Relaxed structures: AgCl

Hydrostatic pressure was applied to AgCl. The atoms and the lattice relaxed at each pressure.

AgCl (Fm-3m), relaxed in r2SCAN+D3(BJ) (GPAW):
{"group": "Fm-3m", "cell": {"a": 5.507}, "sites": [["Ag", "4a", 0, 0, 0], ["Cl", "4b", 0, 0, 0.5]]}

AgCl (Fm-3m), at 1 GPa, relaxed in r2SCAN (VASP):
{"group": "Fm-3m", "cell": {"a": 5.507}, "sites": [["Ag", "4a", 0, 0, 0], ["Cl", "4b", 0, 0, 0.5]]}

AgCl (Fm-3m), at 1 GPa, relaxed in PBEsol (ABINIT):
{"group": "Fm-3m", "cell": {"a": 5.417}, "sites": [["Ag", "4a", 0, 0, 0], ["Cl", "4b", 0, 0, 0.5]]}

AgCl (Fm-3m), at 1 GPa, relaxed in r2SCAN+D3(BJ) (GPAW):
{"group": "Fm-3m", "cell": {"a": 5.476}, "sites": [["Ag", "4a", 0, 0, 0], ["Cl", "4b", 0, 0, 0.5]]}

AgCl (Fm-3m), at 1 GPa, relaxed in PBE (SIESTA):
{"group": "Fm-3m", "cell": {"a": 5.579}, "sites": [["Ag", "4a", 0, 0, 0], ["Cl", "4b", 0, 0, 0.5]]}

AgCl (Fm-3m), at 2 GPa, relaxed in r2SCAN (VASP):
{"group": "Fm-3m", "cell": {"a": 5.476}, "sites": [["Ag", "4a", 0, 0, 0], ["Cl", "4b", 0, 0, 0.5]]}

AgCl (Fm-3m), at 2 GPa, relaxed in r2SCAN+D3(BJ) (GPAW):
{"group": "Fm-3m", "cell": {"a": 5.447}, "sites": [["Ag", "4a", 0, 0, 0], ["Cl", "4b", 0, 0, 0.5]]}

AgCl (Fm-3m), at 2 GPa, relaxed in PBE (SIESTA):
{"group": "Fm-3m", "cell": {"a": 5.544}, "sites": [["Ag", "4a", 0, 0, 0], ["Cl", "4b", 0, 0, 0.5]]}

AgCl (Fm-3m), at 4 GPa, relaxed in r2SCAN (VASP):
{"group": "Fm-3m", "cell": {"a": 5.421}, "sites": [["Ag", "4a", 0, 0, 0], ["Cl", "4b", 0, 0, 0.5]]}

AgCl (Fm-3m), at 4 GPa, relaxed in r2SCAN+D3(BJ) (GPAW):
{"group": "Fm-3m", "cell": {"a": 5.395}, "sites": [["Ag", "4a", 0, 0, 0], ["Cl", "4b", 0, 0, 0.5]]}

AgCl (Fm-3m), at 4 GPa, relaxed in PBE (SIESTA):
{"group": "Fm-3m", "cell": {"a": 5.48}, "sites": [["Ag", "4a", 0, 0, 0], ["Cl", "4b", 0, 0, 0.5]]}
